Tetragonal Sr2AlO3H from first principles

The starting structure is a calculated one, made by putting other elements into a structure from the Materials Project or the Crystallography Open Database and relaxing it with the learned potential PET-OMat.

r2SCAN: meta-GGA DFT (our DFT code), gave the structure
HSE06: hybrid DFT (VASP), at the r2SCAN geometry
PBEsol: plane-wave DFT (our DFT code), relaxed for itself
HISS+SOC: hybrid DFT (our DFT code), at the r2SCAN geometry

Computing times, on virtual CPUs of a shared AMD EPYC server
Method | k-points | One run
r2SCAN (our DFT code) | 7×7×7 | 38 s on 1 CPU
PBEsol (our DFT code) | 7×7×7 | 18 s on 1 CPU
MN12-L (VASP) | 7×7×7 | not given
r2SCAN+rVV10 (our DFT code) | 7×7×7 | 18 s on 1 CPU
HISS+SOC (our DFT code) | 4×4×4 | 2.1 min on 2 CPUs
HSE06 (VASP) | 4×4×4 | not given
HSE06+BSE (VASP) | 7×7×7 | not given
One run is the wall time to compute the 7-atom cell from scratch, at fixed geometry with those k-points, plus any analysis of its bands, orbitals and charges, which differs between methods. The time of a method with +BSE in its name includes its semilocal bands and screening, but not the run whose gap it borrows.

HISS is a doubly range-separated hybrid on PBE, with exact exchange only at middle range.

The crystal is tetragonal (I4mm). Its primitive cell in extended XYZ format, in Å:
7
Lattice="1.0251 -2.4489 2.6548 -1.0251 2.4489 2.6548 -5.921 -2.4784 -2.6548" pbc="T T T"
H -2.292 -0.959 0
O -0.274 -0.115 2.655
O -3.717 -2.995 1.327
O -4.742 -0.546 1.327
Al -4.486 -1.878 0
Sr -5.918 -2.477 2.655
Sr -2.669 -1.117 2.655

Al has 1 H at 2.38 and 5 O at 1.85 to 1.90 Å.

At 0 K, r2SCAN finds no imaginary vibration at the zone centre.

Property | Method and value
Band gap (eV) | r2SCAN gives 4.29, HSE06 gives 5.26, PBEsol gives 3.80, HISS+SOC gives 6.01
Formation energy (eV/atom) | r2SCAN gives −2.665, PBEsol gives −2.509
Volume per atom (Å³) | r2SCAN gives 12.93, PBEsol gives 12.72
Mean static permittivity | r2SCAN gives 11.2, PBEsol gives 12.1
Bulk modulus (GPa) | PBEsol gives 104
Harmonic-mean electron mass (m_e) | r2SCAN gives 1.498, PBEsol gives 1.543
Harmonic-mean hole mass (m_e) | r2SCAN gives 1.24, PBEsol gives 1.23
Mean electronic permittivity | r2SCAN gives 3.53, PBEsol gives 3.89
Shear modulus (GPa) | PBEsol gives 65

In r2SCAN the gap is indirect; the valence edge is mainly O p. Excitons were added by the Bethe-Salpeter equation (HSE06+BSE, in VASP), on PBEsol bands moved rigidly to the gap of HSE06. In tests, such excitons' binding energies lay up to 35% above those of published calculations. The ions are held still. In a polar crystal their screening weakens the real binding, at times severalfold if it is well under 1 eV. The equation's k-mesh and limited bands can put its refractive index 5% off, or 10% near the absorption edge. HSE06's gap is often 1 to 3 eV too narrow in a wide-gap crystal, and about 1 eV in a thin film, which puts the excitons too low by as much, and an index up to 15% too high. In HSE06+BSE, the lowest direct exciton's binding energy is 0.63 eV, the lowest bright exciton's energy is 5.26 eV and the mean refractive index at 589 nm is 2.02. The binding energy counts from the smallest direct gap, and that exciton is bright.